Relaxed structures: Si2C3

One point defect at a time was put into Si2C3: C vacancy (site 4 of 4); He interstitial. The perfect cell has 50 atoms. Its lattice was held, and the atoms relaxed.

A neutral C vacancy (site 4 of 4) in Si2C3 (I-4m2), 50-atom cell, relaxed in r2SCAN (VASP):
{"group": "I-4", "cell": {"a": 6.645, "c": 21.307}, "sites": [["C", "2a", 0, 0, 0], ["C", "4f", 0, 0.5, 0.0421], ["C", "4f", 0, 0.5, 0.647], ["C", "8g", 0.0985, 0.805, 0.1437], ["C", "8g", 0.0989, 0.7973, 0.9595], ["C", "8g", 0.0996, 0.7991, 0.5411], ["C", "8g", 0.1005, 0.3008, 0.4995], ["C", "8g", 0.1025, 0.8032, 0.3565], ["C", "8g", 0.1213, 0.8062, 0.7493], ["Si", "4e", 0, 0, 0.1978], ["Si", "4e", 0, 0, 0.4076], ["Si", "8g", 0.0881, 0.3253, 0.3079], ["Si", "8g", 0.0934, 0.2928, 0.6979], ["Si", "8g", 0.099, 0.3017, 0.9064], ["Si", "8g", 0.1024, 0.2958, 0.0925]]}

A neutral C vacancy (site 4 of 4) in Si2C3 (I-4m2), 50-atom cell, relaxed in PBEsol (VASP):
{"group": "I-4", "cell": {"a": 6.633, "c": 21.356}, "sites": [["C", "2a", 0, 0, 0], ["C", "4f", 0, 0.5, 0.0414], ["C", "4f", 0, 0.5, 0.6469], ["C", "8g", 0.0987, 0.8048, 0.1437], ["C", "8g", 0.0988, 0.7973, 0.9603], ["C", "8g", 0.0994, 0.7989, 0.5403], ["C", "8g", 0.1005, 0.3008, 0.4995], ["C", "8g", 0.1022, 0.8032, 0.3565], ["C", "8g", 0.1225, 0.8064, 0.7493], ["Si", "4e", 0, 0, 0.1977], ["Si", "4e", 0, 0, 0.408], ["Si", "8g", 0.0877, 0.3263, 0.3075], ["Si", "8g", 0.0927, 0.2923, 0.6979], ["Si", "8g", 0.0991, 0.3019, 0.9066], ["Si", "8g", 0.1024, 0.2958, 0.0923]]}

A neutral C vacancy (site 4 of 4) in Si2C3 (I-4m2), 50-atom cell, relaxed in LDA (CP2K):
{"group": "I-4", "cell": {"a": 6.575, "c": 21.161}, "sites": [["C", "2a", 0, 0, 0], ["C", "4f", 0, 0.5, 0.0415], ["C", "4f", 0, 0.5, 0.6469], ["C", "8g", 0.0986, 0.8047, 0.1437], ["C", "8g", 0.0988, 0.7975, 0.9601], ["C", "8g", 0.0995, 0.799, 0.5404], ["C", "8g", 0.1004, 0.3008, 0.4995], ["C", "8g", 0.1022, 0.803, 0.3565], ["C", "8g", 0.1218, 0.8063, 0.7494], ["Si", "4e", 0, 0, 0.1977], ["Si", "4e", 0, 0, 0.4078], ["Si", "8g", 0.0878, 0.3259, 0.3076], ["Si", "8g", 0.0929, 0.2925, 0.6979], ["Si", "8g", 0.0991, 0.3017, 0.9066], ["Si", "8g", 0.1024, 0.2958, 0.0924]]}

A neutral He interstitial in Si2C3 (I-4m2), 50-atom cell, relaxed in r2SCAN (VASP):
51
Lattice="0 -5.9433 2.9716 0 -2.9716 -5.9433 10.6537 1.4858 -4.4575" pbc="T T T"
Si 8.632 -2.941 -8.915
C 10.629 -7.4 -7.432
C 9.746 -5.912 -7.429
Si 6.418 -4.426 -7.428
C 10.622 -4.423 -7.427
C 5.307 -2.943 -7.429
C 9.743 -2.943 -7.429
C 10.622 -1.462 -7.432
C 7.53 -7.399 -5.944
Si 8.634 -5.914 -5.943
C 3.081 -4.441 -5.925
C 7.53 -4.429 -5.943
Si 4.222 -2.941 -5.893
Si 8.632 -2.944 -5.943
C 7.532 -1.458 -5.946
Si 8.634 0.028 -5.944
Si 6.418 -7.402 -4.458
C 0.84 -5.895 -4.453
C 5.309 -5.915 -4.46
C 9.746 -5.917 -4.458
Si 1.974 -4.424 -4.454
Si 6.426 -4.435 -4.454
C 10.629 -4.428 -4.455
C 0.857 -2.941 -4.463
C 9.743 -2.94 -4.456
Si 6.433 -1.457 -4.457
C 10.616 -1.457 -4.457
C 9.743 0.027 -4.459
C 5.327 -2.944 -4.435
C 3.083 -7.381 -2.959
Si 4.194 -5.91 -2.978
C 3.081 -4.428 -2.972
C 7.535 -4.428 -2.972
Si 4.194 -2.947 -2.965
Si 8.634 -2.941 -2.97
C 3.083 -1.475 -2.984
C 7.532 -1.455 -2.969
Si 1.974 -7.4 -1.486
C 0.857 -5.915 -1.48
C 5.327 -5.913 -1.508
Si 1.974 -4.433 -1.489
Si 6.426 -4.421 -1.489
C 0.84 -2.962 -1.49
C 5.309 -2.942 -1.484
Si 1.949 -1.505 -1.485
He 3.093 0.029 -1.486
Si 4.222 -5.916 -0.051
C 3.081 -4.415 -0.018
Si 4.194 -2.943 0
C 0.86 -5.914 1.486
Si 1.949 -4.38 1.485

A neutral He interstitial in Si2C3 (I-4m2), 50-atom cell, relaxed in PBEsol (VASP):
51
Lattice="0 -5.9331 2.9666 0 -2.9666 -5.9331 10.6782 1.4833 -4.4499" pbc="T T T"
Si 8.659 -2.936 -8.9
C 10.655 -7.388 -7.419
C 9.786 -5.902 -7.416
Si 6.434 -4.418 -7.416
C 10.647 -4.416 -7.414
C 5.314 -2.937 -7.416
C 9.782 -2.937 -7.416
C 10.647 -1.459 -7.419
C 7.552 -7.386 -5.933
Si 8.661 -5.904 -5.933
C 3.084 -4.433 -5.915
C 7.552 -4.422 -5.933
Si 4.229 -2.935 -5.88
Si 8.659 -2.939 -5.933
C 7.554 -1.456 -5.936
Si 8.661 0.028 -5.935
Si 6.434 -7.39 -4.451
C 5.322 -5.905 -4.452
C 9.786 -5.906 -4.45
C 0.841 -2.936 -4.455
C 9.783 0.027 -4.452
C 0.824 -5.884 -4.446
Si 1.972 -4.415 -4.447
Si 6.444 -4.428 -4.447
C 10.655 -4.42 -4.448
C 5.341 -2.939 -4.426
C 9.783 -2.935 -4.448
Si 6.451 -1.454 -4.45
C 10.64 -1.454 -4.45
C 3.085 -7.369 -2.954
Si 4.201 -5.9 -2.974
C 3.083 -4.421 -2.967
C 7.558 -4.421 -2.967
Si 4.201 -2.942 -2.959
Si 8.661 -2.936 -2.965
C 3.085 -1.473 -2.979
C 7.554 -1.452 -2.964
Si 1.971 -7.387 -1.483
C 0.841 -5.905 -1.478
C 5.341 -5.903 -1.507
Si 1.972 -4.426 -1.487
Si 6.444 -4.413 -1.486
C 0.824 -2.958 -1.487
C 5.322 -2.937 -1.481
Si 1.947 -1.505 -1.482
He 3.094 0.029 -1.483
Si 4.229 -5.906 -0.053
C 3.084 -4.408 -0.018
Si 4.202 -2.937 0
C 0.849 -5.904 1.483
Si 1.947 -4.37 1.482
